Computed properties of Pt3Au2 (P-3m1)

Pt3Au2 was modelled from Pt3Ag2 (P-3m1) by replacing Ag by Au.

Our DFT code relaxed the cell in r2SCAN, with our DFT code's soft PAW datasets, plane waves to 500 eV, Gaussian smearing of 0.1 eV. A copy was also relaxed with the hybrid HSE06 (our DFT code).

Computing times, on virtual CPUs of a shared AMD EPYC server
Method | k-points | One run
r2SCAN (our DFT code) | 16×16×3 | 56 s on 1 CPU
r2SCAN+SOC (our DFT code) | 16×16×3 | 2.2 min on 2 CPUs
MS0 (VASP) | 16×16×3 | not given
HSE06 (our DFT code) | 13×13×3 | 46 s on 6 CPUs
One run is the wall time to compute the 5-atom cell from scratch, at fixed geometry with those k-points, plus any analysis of its bands, orbitals and charges, which differs between methods.

The plasma energy is the unscreened one, from the bands' slopes on the Fermi surface, which was sampled on a fine grid of its own, and not on the k-mesh. It is not the plasmon's energy, which is shifted by transitions between bands. Among metals that have been measured, Drude fits to optical data mostly come within 10% of such values for simple and noble metals. They are up to about 40% lower for transition metals and their compounds, and lower still for strongly correlated ones. The mean over directions is a root mean square. Spin-orbit coupling can matter with Au and Pt: in tests on metals with 5d elements, it lowered the plasma energy by 5% typically and 17% at most. The resistivity is only the part that phonons cause in a perfect, ordered crystal, by the Boltzmann equation with harmonic phonons and no thermal expansion. In tests, half of 74 compounds measured 1.1 to 2 times r2SCAN's value, or 1.2 to 2.1 times PBEsol's, in part from their defects. A quarter measured more, carbides often several times as much, and a few about a third less than was computed. Spin-orbit coupling is left out, and can matter with Au or Pt: in tests with Ta, W, Re, Ir and Pt, leaving it out put the resistivity 4 to 36% low. The mean over directions is the inverse of the mean conductivity, and is near a polycrystal's value. HSE06 tends to make a metal's bands too wide and its moments too large, so a GGA is often nearer to measurement.

The crystal is trigonal (P-3m1). Its primitive cell in fractional coordinates:
a, b, c = 2.8, 2.8, 11.882 Å; α, β, γ = 90°, 90°, 120°
Au 0.3333 0.6667 0.7998
Au 0.6667 0.3333 0.2002
Pt 0 0 0
Pt 0.3333 0.6667 0.4016
Pt 0.6667 0.3333 0.5984

Method | Formation energy (eV/atom) | Volume per atom (Å³) | Resistivity from phonons at 300 K (mean over directions), in μΩ cm | Drude plasma energy (mean over directions), in eV
r2SCAN | 0.051 | 16.13 | 11.27 | 7.04
HSE06 | 0.045 | 16.07 | n/a | n/a

It has no band gap in r2SCAN, and the states at the Fermi level are mainly Pt d. It has none in HSE06 either.

At 0 K, r2SCAN finds no imaginary vibration in a supercell of 250 atoms. In r2SCAN it is unstable against its elements.